Relaxed structures: Bi2ScAlO6

Hydrostatic pressure was applied to Bi2ScAlO6. The atoms and the lattice relaxed at each pressure.

Bi2ScAlO6 (P4/mmm), at 1.5 GPa, relaxed in PBEsol (VASP):
{"group": "P4/mmm", "cell": {"a": 3.911, "c": 7.68}, "sites": [["Al", "1a", 0, 0, 0], ["Bi", "2h", 0.5, 0.5, 0.2416], ["O", "2e", 0, 0.5, 0.5], ["O", "2f", 0, 0.5, 0], ["O", "2g", 0, 0, 0.234], ["Sc", "1b", 0, 0, 0.5]]}

Bi2ScAlO6 (P4/mmm), at 3 GPa, relaxed in PBEsol (VASP):
{"group": "P4/mmm", "cell": {"a": 3.9, "c": 7.661}, "sites": [["Al", "1a", 0, 0, 0], ["Bi", "2h", 0.5, 0.5, 0.2417], ["O", "2e", 0, 0.5, 0.5], ["O", "2f", 0, 0.5, 0], ["O", "2g", 0, 0, 0.2341], ["Sc", "1b", 0, 0, 0.5]]}

Bi2ScAlO6 (P4/mmm), at 6 GPa, relaxed in PBEsol (VASP):
{"group": "P4/mmm", "cell": {"a": 3.88, "c": 7.624}, "sites": [["Al", "1a", 0, 0, 0], ["Bi", "2h", 0.5, 0.5, 0.242], ["O", "2e", 0, 0.5, 0.5], ["O", "2f", 0, 0.5, 0], ["O", "2g", 0, 0, 0.2343], ["Sc", "1b", 0, 0, 0.5]]}
